Crystal record: Cd2PbS2Te (I-4m2)

This crystal was derived from Cd2HgS2Te (I-4m2; itself made from CdS by substitution) by replacing Hg by Pb.

How was it computed?
The geometry is from HSE06 (our DFT code, 420 eV cutoff) under symmetry constraints. Values from r2SCAN (our DFT code) follow a separate relaxation.

Computing times, on virtual CPUs of a shared AMD EPYC server
Method | k-points | One run
HSE06 (our DFT code) | 6×6×6 | 70 s on 6 CPUs
r2SCAN (our DFT code) | 6×6×6 | 54 s on 1 CPU
r2SCAN+rVV10 (our DFT code) | 6×6×6 | 44 s on 1 CPU
DD-PBE0 (VASP) | 4×4×4 | not given
RPA@r2SCAN (VASP) | n/a | not given
One run is the wall time to compute the 6-atom cell from scratch, at fixed geometry with those k-points, plus any analysis of its bands, orbitals and charges, which differs between methods. One run of DD-PBE0 (VASP) leaves out the run for its permittivity. The RPA's time for a cell covers about twenty starts of its program, on the primitive cell and several k-meshes, which count as one run.

A machine-learned potential finds that this structure, once disturbed, distorts and gains at least 13 meV per atom. Spin-orbit coupling is left out of the properties listed below, though the crystal holds Pb and Te. The formation energy's elemental references include the S8 molecule.

What does the calculation predict?
Band gap (eV): HSE06 gives 1.73, r2SCAN gives 1.35
Formation energy (eV/atom): HSE06 gives −0.538, r2SCAN gives −0.571
Volume per atom (Å³): HSE06 gives 32.04, r2SCAN gives 31.91
Harmonic-mean electron mass (m_e): r2SCAN gives 0.349

In HSE06 the gap is nearly direct. AK13 in the program VASP disagrees on the harmonic-mean electron mass, giving 0.716 m_e. Local-orbital LDA in the program CP2K disagrees on the band gap, giving 0.74 eV.

What is known of its stability?
At 0 K, HSE06 finds no imaginary vibration at the zone centre, though PBEsol in the program VASP finds it unstable against strain. The RPA's numerical error is about 5 meV per atom in a crystal with a clear gap and 15 in one without, or at times three times that, so it doesn't resolve smaller differences. In RPA@r2SCAN (VASP), at the HSE06 geometry, this crystal's formation energy from the elements is −0.549 eV/atom.

Where are the atoms?
data_Cd2PbS2Te
_symmetry_space_group_name_H-M 'I-4m2'
_symmetry_Int_Tables_number 119
_cell_length_a 4.475
_cell_length_b 4.475
_cell_length_c 19.203
_cell_angle_alpha 90
_cell_angle_beta 90
_cell_angle_gamma 90
loop_
_atom_site_label
_atom_site_fract_x
_atom_site_fract_y
_atom_site_fract_z
S1 0.5 0 0.0918
Cd1 0 0 0.3384
Te1 0 0.5 0.25
Pb1 0 0 0